Relaxed structures: Ge3Si

In Ge3Si, every Si atom was replaced by C or Sn. Each began in the structure of Ge3Si, and the atoms and the lattice relaxed within its symmetry.

Ge3Si (P2/m), relaxed in PBE:
{"group": "P2/m", "cell": {"a": 6.602, "b": 4.0, "c": 6.923, "beta": 90.01}, "sites": [["Ge", "2m", 0.0608, 0, 0.3319], ["Ge", "2m", 0.4394, 0, 0.3282], ["Ge", "2n", 0.0703, 0.5, 0.8348], ["Si", "2n", 0.44, 0.5, 0.8382]]}

Ge3Sn (P2/m), relaxed in PBE:
{"group": "P2/m", "cell": {"a": 6.968, "b": 4.222, "c": 7.318, "beta": 90.1}, "sites": [["Ge", "2m", 0.0686, 0, 0.3372], ["Ge", "2m", 0.4302, 0, 0.3463], ["Ge", "2n", 0.0441, 0.5, 0.83], ["Sn", "2n", 0.4294, 0.5, 0.8208]]}

Ge3Sn (P2/m), relaxed in r2SCAN:
{"group": "P2/m", "cell": {"a": 6.873, "b": 4.162, "c": 7.217, "beta": 90.12}, "sites": [["Ge", "2m", 0.0689, 0, 0.3373], ["Ge", "2m", 0.4302, 0, 0.3465], ["Ge", "2n", 0.044, 0.5, 0.83], ["Sn", "2n", 0.4293, 0.5, 0.8207]]}
